Relaxed structures: Ge2Si

One point defect at a time was put into Ge2Si: Si vacancy (next to 4 Ge); Ge vacancy (site 2 of 4). The perfect cell has 24 atoms. Its lattice was held, and the atoms relaxed.

Ge2Si (P-1), relaxed in r2SCAN (VASP):
{"group": "P-1", "cell": {"a": 3.954, "b": 6.836, "c": 10.445, "alpha": 109.07, "beta": 100.91, "gamma": 90.0}, "sites": [["Ge", "2i", 0.0198, 0.1911, 0.0398], ["Ge", "2i", 0.1468, 0.3175, 0.2934], ["Ge", "2i", 0.3111, 0.8128, 0.6224], ["Ge", "2i", 0.3547, 0.1934, 0.7099], ["Si", "2i", 0.1875, 0.6882, 0.3747], ["Si", "2i", 0.4792, 0.3169, 0.9586]]}

A neutral Si vacancy (next to 4 Ge) in Ge2Si (P-1), 24-atom cell, relaxed in r2SCAN (VASP):
23
Lattice="-2.2769 3.9543 6.4454 2.2769 3.9543 -6.4454 -10.2564 -1.9772 -0.0037" pbc="T T T"
Ge -7.937 1.985 -5.14
Si -2.244 3.961 -4.443
Ge -5.617 1.985 -4.177
Ge -2.345 3.882 -2.061
Si -9.156 3.962 -2.066
Si -9.062 0.016 -2.04
Ge -3.754 1.942 -1.376
Ge -6.772 -0.021 -1.229
Ge 0.004 3.932 -1.23
Ge -6.865 4.032 -1.233
Ge -3.401 5.914 -1.224
Ge -3.453 1.969 1.128
Ge -6.778 -0.021 1.225
Ge -10.271 1.976 1.23
Ge -6.79 3.981 1.229
Ge -3.402 5.926 1.234
Ge -7.94 1.974 2.019
Si -1.167 1.978 2.003
Si -4.521 3.933 2.002
Si -1.128 5.933 2.047
Si -7.933 1.979 4.409
Ge -4.603 3.992 4.397
Ge -2.239 3.991 5.262

A neutral Si vacancy (next to 4 Ge) in Ge2Si (P-1), 24-atom cell, relaxed in PBE (GPAW):
23
Lattice="-2.3064 4.0088 6.5309 2.3064 4.0088 -6.5309 -10.3934 -2.0044 -0.0052" pbc="T T T"
Ge -8.041 2.01 -5.2
Si -2.279 4.013 -4.502
Ge -5.696 2.013 -4.185
Si -9.172 0.019 -2.077
Ge -2.387 3.923 -2.09
Si -9.282 4.013 -2.106
Ge -3.832 1.958 -1.401
Ge -6.836 0.021 -1.27
Ge 0.004 3.981 -1.251
Ge -6.957 4.09 -1.256
Ge -3.446 5.993 -1.244
Ge -3.503 1.993 1.142
Ge -6.871 -0.035 1.232
Ge -10.408 2.002 1.247
Ge -6.884 4.045 1.251
Ge -3.45 6.007 1.251
Ge -8.038 1.995 2.042
Si -1.185 2.003 2.03
Si -4.581 3.986 2.03
Si -1.146 6.014 2.078
Si -8.041 2.014 4.463
Ge -4.658 4.048 4.456
Ge -2.25 4.048 5.334

A neutral Ge vacancy (site 2 of 4) in Ge2Si (P-1), 24-atom cell, relaxed in r2SCAN (VASP):
23
Lattice="-2.2769 3.9543 6.4454 2.2769 3.9543 -6.4454 -10.2564 -1.9772 -0.0037" pbc="T T T"
Ge -8.002 1.973 -5.219
Ge -5.685 1.976 -4.381
Si -2.211 3.958 -4.434
Si -9.156 0.024 -2.046
Si -5.639 2.002 -1.986
Si -9.176 3.895 -2.042
Ge -0.227 3.919 -1.345
Ge -6.833 0.033 -1.218
Ge -3.329 2.094 -1.215
Ge -6.871 3.932 -1.24
Ge -3.424 5.889 -1.217
Ge -10.314 1.965 1.148
Ge -6.806 3.955 1.212
Ge -6.773 0.002 1.255
Ge -3.382 1.993 1.257
Ge -3.394 5.916 1.259
Ge -7.987 1.979 2.026
Si -4.547 3.949 2.029
Si -1.119 5.911 2.045
Si -1.123 1.98 2.056
Si -8.004 1.973 4.436
Ge -4.56 3.967 4.419
Ge -2.228 3.939 5.208

A neutral Ge vacancy (site 2 of 4) in Ge2Si (P-1), 24-atom cell, relaxed in PBE (GPAW):
23
Lattice="-2.3064 4.0088 6.5309 2.3064 4.0088 -6.5309 -10.3934 -2.0044 -0.0052" pbc="T T T"
Ge -8.115 2.001 -5.289
Ge -5.764 2.002 -4.438
Si -2.241 4.012 -4.447
Si -9.271 0.024 -2.08
Si -9.3 3.948 -2.08
Si -5.71 2.029 -2.014
Ge -0.243 3.972 -1.38
Ge -6.965 3.983 -1.263
Ge -6.915 0.032 -1.233
Ge -3.367 2.146 -1.242
Ge -3.473 5.964 -1.236
Ge -10.456 1.992 1.156
Ge -6.894 4.01 1.227
Ge -6.853 -0.001 1.278
Ge -3.431 2.014 1.273
Ge -3.441 6.001 1.283
Ge -8.092 2.004 2.05
Si -1.141 2.009 2.087
Si -4.603 4.001 2.054
Si -1.134 5.99 2.078
Si -8.113 1.997 4.489
Ge -4.626 4.025 4.474
Ge -2.255 3.994 5.27
